Relaxed structures: TiSiO4

Biaxial strain was applied to TiSiO4 in the (010) plane. Positive strain is tensile. Indices refer to the conventional cell of the ordered crystal (Cmmm). The atoms and the rest of the lattice relaxed, so that the only stress is the imposed one.

TiSiO4 (Cmmm), +0.5% biaxial strain in the (010) plane, relaxed in PBE:
{"group": "Cmmm", "cell": {"a": 6.326, "b": 6.354, "c": 2.816}, "sites": [["O", "4h", 0.2091, 0, 0.5], ["O", "4i", 0, 0.3178, 0], ["Si", "2c", 0, 0.5, 0.5], ["Ti", "2a", 0, 0, 0]]}

TiSiO4 (Cmmm), +1% biaxial strain in the (010) plane, relaxed in PBE:
{"group": "Cmmm", "cell": {"a": 6.349, "b": 6.357, "c": 2.83}, "sites": [["O", "4g", 0.1821, 0.5, 0], ["O", "4j", 0, 0.2087, 0.5], ["Si", "2c", 0, 0.5, 0.5], ["Ti", "2a", 0, 0, 0]]}

TiSiO4 (Cmmm), +1.5% biaxial strain in the (010) plane, relaxed in PBE:
{"group": "Cmmm", "cell": {"a": 6.343, "b": 6.389, "c": 2.844}, "sites": [["O", "4g", 0.1819, 0.5, 0], ["O", "4j", 0, 0.2082, 0.5], ["Si", "2c", 0, 0.5, 0.5], ["Ti", "2a", 0, 0, 0]]}

TiSiO4 (Cmmm), +1.5% biaxial strain in the (010) plane, other dimensions held, relaxed in PBE:
{"group": "Cmmm", "cell": {"a": 6.36, "b": 6.389, "c": 2.844}, "sites": [["O", "4g", 0.1817, 0.5, 0], ["O", "4j", 0, 0.2081, 0.5], ["Si", "2c", 0, 0.5, 0.5], ["Ti", "2a", 0, 0, 0]]}
